Relaxed structures: Y2Pt4ZnGa3

In Y2Pt4ZnGa3, every Ga atom was replaced by Al, In or Pb. Each began in the structure of Y2Pt4ZnGa3, and the atoms and the lattice relaxed within its symmetry.

Y2Pt4ZnGa3 (P-4m2), relaxed in LDA (GPAW):
{"group": "P-4m2", "cell": {"a": 4.002, "c": 10.9}, "sites": [["Ga", "1d", 0, 0, 0.5], ["Ga", "2g", 0, 0.5, 0.865], ["Pt", "1a", 0, 0, 0], ["Pt", "1b", 0.5, 0.5, 0], ["Pt", "2g", 0, 0.5, 0.6428], ["Y", "2g", 0, 0.5, 0.2546], ["Zn", "1c", 0.5, 0.5, 0.5]]}

Y2Pt4ZnAl3 (P-4m2), relaxed in PBEsol (VASP):
{"group": "P-4m2", "cell": {"a": 4.053, "c": 10.87}, "sites": [["Al", "1d", 0, 0, 0.5], ["Al", "2g", 0, 0.5, 0.8688], ["Pt", "1a", 0, 0, 0], ["Pt", "1b", 0.5, 0.5, 0], ["Pt", "2g", 0, 0.5, 0.6444], ["Y", "2g", 0, 0.5, 0.2555], ["Zn", "1c", 0.5, 0.5, 0.5]]}

Y2Pt4ZnIn3 (P-4m2), unstable to distortion according to a learned potential, relaxed in PBEsol (VASP):
{"group": "P-4m2", "cell": {"a": 4.033, "c": 12.391}, "sites": [["In", "1d", 0, 0, 0.5], ["In", "2g", 0, 0.5, 0.8602], ["Pt", "1a", 0, 0, 0], ["Pt", "1b", 0.5, 0.5, 0], ["Pt", "2g", 0, 0.5, 0.6475], ["Y", "2g", 0, 0.5, 0.2762], ["Zn", "1c", 0.5, 0.5, 0.5]]}

Y2Pt4ZnPb3 (P-4m2), unstable to distortion according to a learned potential, relaxed in PBEsol (VASP):
{"group": "P-4m2", "cell": {"a": 4.098, "c": 12.641}, "sites": [["Pb", "1d", 0, 0, 0.5], ["Pb", "2g", 0, 0.5, 0.8578], ["Pt", "1a", 0, 0, 0], ["Pt", "1b", 0.5, 0.5, 0], ["Pt", "2g", 0, 0.5, 0.6465], ["Y", "2g", 0, 0.5, 0.2786], ["Zn", "1c", 0.5, 0.5, 0.5]]}

Y2Pt4ZnPb3 (P-4m2), unstable to distortion according to a learned potential, relaxed in LDA (GPAW):
{"group": "P-4m2", "cell": {"a": 4.068, "c": 12.442}, "sites": [["Pb", "1d", 0, 0, 0.5], ["Pb", "2g", 0, 0.5, 0.8575], ["Pt", "1a", 0, 0, 0], ["Pt", "1b", 0.5, 0.5, 0], ["Pt", "2g", 0, 0.5, 0.6455], ["Y", "2g", 0, 0.5, 0.2775], ["Zn", "1c", 0.5, 0.5, 0.5]]}

Y2Pt4ZnPb3 (P-4m2), held on the lattice of Y2Pt4ZnGa3, relaxed in r2SCAN (VASP):
{"group": "P-4m2", "cell": {"a": 4.07, "c": 10.99}, "sites": [["Pb", "1d", 0, 0, 0.5], ["Pb", "2g", 0, 0.5, 0.856], ["Pt", "1a", 0, 0, 0], ["Pt", "1b", 0.5, 0.5, 0], ["Pt", "2g", 0, 0.5, 0.635], ["Y", "2g", 0, 0.5, 0.2631], ["Zn", "1c", 0.5, 0.5, 0.5]]}

Y2Pt4ZnPb3 (P-4m2), held on the lattice of Y2Pt4ZnGa3, relaxed in PBEsol (VASP):
{"group": "P-4m2", "cell": {"a": 4.03, "c": 11.004}, "sites": [["Pb", "1d", 0, 0, 0.5], ["Pb", "2g", 0, 0.5, 0.8553], ["Pt", "1a", 0, 0, 0], ["Pt", "1b", 0.5, 0.5, 0], ["Pt", "2g", 0, 0.5, 0.6358], ["Y", "2g", 0, 0.5, 0.2637], ["Zn", "1c", 0.5, 0.5, 0.5]]}
